Crystal record: CrPd5As (P4/mmm)

CrPd5As was built from CrPt5As (P4/mmm) by replacing Pt by Pd.

How was it computed?
We optimised the atoms and lattice with plane-wave PBEsol in VASP, keeping the symmetry. For comparison we relaxed it with the machine-learned potential PET-OMat-S.

Computing times, on virtual CPUs of a shared Intel Xeon server
Method | k-points | One run
PBEsol (VASP) | 9×9×5 | not given
r2SCAN (GPAW) | 9×9×5 | 4.3 min on 8 CPUs
PET-OMat-S | n/a | under 1 s on 1 CPU
PBEsol+DMFT (w2dynamics) | 10×10×6 | not given
One run is the wall time to compute the 7-atom cell from scratch, at fixed geometry with those k-points, plus any analysis of its bands, orbitals and charges, which differs between methods. DMFT's k-points and times are for primitive cells, which can have fewer atoms, and one run covers its bands and all the iterations of its loop.

In a related crystal, the magnetocrystalline anisotropy (positive for an easy axis) still moved with levels on about a quarter more k-points along each axis than its usual fine mesh. The anisotropy is the energy with the spins across an axis, as a mean over such directions, less that with them along it. Here that axis is the crystal's main axis of symmetry. It is the spin-orbit part alone, with no dipolar or shape energy, for a perfectly ordered crystal at 0 K, from the magnetic force theorem on a finer k-mesh than the one listed (in the first method, 17×17×10). In tests on 17 metals, PBEsol gave the measured sign for 16, but came within a factor of two for only 10. Bulk CrPd5As was computed with parallel spins. At its relaxed geometry under PBEsol, the lower of two antiparallel starts ends about 15 meV per magnetic atom lower, so the moment, gap and stability given are not the ground state's.

Where are the atoms?
data_CrPd5As
_symmetry_space_group_name_H-M 'P4/mmm'
_symmetry_Int_Tables_number 123
_cell_length_a 3.923
_cell_length_b 3.923
_cell_length_c 6.869
_cell_angle_alpha 90
_cell_angle_beta 90
_cell_angle_gamma 90
loop_
_atom_site_label
_atom_site_fract_x
_atom_site_fract_y
_atom_site_fract_z
Cr1 0 0 0
As1 0.5 0.5 0.5
Pd1 0.5 0.5 0
Pd2 0 0.5 0.2802

What does the calculation predict?
Property | PBEsol | PET-OMat-S
Formation energy (eV/atom) | −0.227 | −0.241
Spin moment per atom (μB) | 0.48 | n/a
Volume per atom (Å³) | 15.10 | 15.85
Magnetocrystalline anisotropy (positive for an easy axis), in meV/atom | 0.005 | n/a

It has no band gap in PBEsol, and the states at the Fermi level are mainly Cr d and Pd d. Dynamical mean-field theory (PBEsol+DMFT in w2dynamics; U = 4.5 eV and J = 0.7 eV on Cr d; U = 5.1 eV and J = 0.7 eV on Pd d; a static U of 2 eV on As p) describes the paramagnet at 600 K. Such results depend on U and J, and some true Mott insulators stay metals. The paramagnet is a bad metal, in which d electrons of Cr scatter too strongly to form quasiparticles, so it has no mass enhancement. It has unscreened d moments of up to 4.2 μB.

What is known of its stability?
At 0 K, PET-OMat-S finds no imaginary vibration in a supercell of 28 atoms.